Relaxed structures: SiO2

Films of SiO2 with (010) faces were cut to different thicknesses. Each has the bulk's composition, and bare surfaces. The in-plane lattice was held at the bulk's, and all atoms relaxed.

SiO2 (Pna21), relaxed in PBEsol (VASP):
{"group": "Pna2_1", "cell": {"a": 5.104, "b": 7.069, "c": 5.059}, "sites": [["O", "4a", 0.0134, 0.5508, 0.3016], ["O", "4a", 0.1673, 0.2048, 0.4486], ["Si", "4a", 0.0396, 0.625, 0.9997]]}

The (010) surface of SiO2 (Pna21), 7.1 Å film, relaxed in PBEsol (VASP):
12
Lattice="5.0594 0 0 0 5.1031 0 0 0 19.4435" pbc="T T F"
O 0.309 0.621 6.76
Si 5.018 1.929 7.461
O 3.555 2.589 7.624
O 0.982 2.837 8.327
Si 2.524 2.921 8.837
O 2.79 4.412 9.403
O 2.79 1.861 10.041
Si 2.524 0.37 10.606
O 0.982 0.285 11.117
O 3.555 0.037 11.819
Si 5.018 4.481 11.983
O 0.309 3.173 12.683

The (010) surface of SiO2 (Pna21), 10.6 Å film, relaxed in PBEsol (VASP):
18
Lattice="5.0594 0 0 0 5.1031 0 0 0 22.9805" pbc="T T F"
O 0.329 0.488 6.714
Si 5.036 1.784 7.437
O 3.568 2.421 7.637
O 0.997 2.694 8.301
Si 2.53 2.766 8.837
O 2.808 4.249 9.416
O 2.75 1.702 10.049
Si 2.509 0.2 10.609
O 0.974 0.049 11.115
O 3.504 5.054 11.866
Si 5.038 4.903 12.372
O 0.221 3.401 12.931
O 0.278 0.854 13.564
Si 0.001 2.338 14.143
O 3.527 2.409 14.679
O 1.039 2.682 15.343
Si 2.506 3.319 15.543
O 2.859 4.615 16.266

The (010) surface of SiO2 (Pna21), 14.1 Å film, relaxed in PBEsol (VASP):
24
Lattice="5.0594 0 0 0 5.1031 0 0 0 26.5175" pbc="T T F"
O 0.325 0.56 6.708
Si 5.035 1.855 7.433
O 3.569 2.499 7.628
O 0.998 2.759 8.302
Si 2.533 2.838 8.831
O 2.801 4.324 9.408
O 2.766 1.776 10.042
Si 2.52 0.276 10.604
O 0.989 0.141 11.125
O 3.52 0.016 11.852
Si 5.049 4.982 12.373
O 0.251 3.488 12.944
O 0.251 0.937 13.574
Si 5.049 2.43 14.144
O 3.52 2.567 14.665
O 0.989 2.693 15.393
Si 2.52 2.827 15.913
O 2.766 4.328 16.475
O 2.801 1.773 17.11
Si 2.533 0.287 17.686
O 0.998 0.207 18.216
O 3.569 5.051 18.889
Si 5.035 4.407 19.085
O 0.325 3.112 19.809
